Relaxed structures: PtGe

Films of PtGe with (100) faces were cut to different thicknesses. Each has the bulk's composition, and bare surfaces. The in-plane lattice was held at the bulk's, and all atoms relaxed.

PtGe (Pnma), relaxed in LDA (GPAW):
{"group": "Pnma", "cell": {"a": 5.699, "b": 3.67, "c": 6.049}, "sites": [["Ge", "4c", 0.1852, 0.25, 0.4121], ["Pt", "4c", 0.0007, 0.25, 0.8087]]}

The (100) surface of PtGe (Pnma), 5.7 Å film, relaxed in LDA (GPAW):
8
Lattice="3.6707 0 0 0 6.0487 0 0 0 17.9744" pbc="T T F"
Ge 2.753 3.55 6.617
Pt 0.918 4.898 7.504
Pt 2.753 1.192 7.597
Ge 0.918 2.458 8.611
Ge 2.753 5.482 9.364
Pt 0.918 4.216 10.378
Pt 2.753 1.874 10.471
Ge 0.918 0.525 11.357

The (100) surface of PtGe (Pnma), 8.6 Å film, relaxed in LDA (GPAW):
12
Lattice="3.6707 0 0 0 6.0487 0 0 0 20.8315" pbc="T T F"
Ge 2.753 3.635 6.609
Pt 2.753 1.263 7.594
Pt 0.918 4.983 7.551
Ge 0.918 2.55 8.508
Ge 2.753 5.55 9.342
Pt 2.753 1.896 10.444
Pt 0.918 4.153 10.388
Ge 0.918 0.498 11.49
Ge 2.753 3.499 12.324
Pt 0.918 4.785 13.237
Pt 2.753 1.066 13.281
Ge 0.918 2.414 14.223

The (100) surface of PtGe (Pnma), 11.4 Å film, relaxed in LDA (GPAW):
16
Lattice="3.6707 0 0 0 6.0487 0 0 0 23.6887" pbc="T T F"
Ge 2.753 3.612 6.577
Pt 0.918 4.981 7.543
Pt 2.753 1.253 7.654
Ge 0.918 2.566 8.52
Ge 2.753 5.447 9.297
Pt 2.753 1.819 10.446
Pt 0.918 4.079 10.463
Ge 0.918 0.439 11.402
Ge 2.753 3.463 12.287
Pt 2.753 1.055 13.225
Pt 0.918 4.843 13.243
Ge 0.918 2.423 14.392
Ge 2.753 5.59 15.168
Pt 0.918 4.277 16.035
Pt 2.753 1.957 16.146
Ge 0.918 0.587 17.111
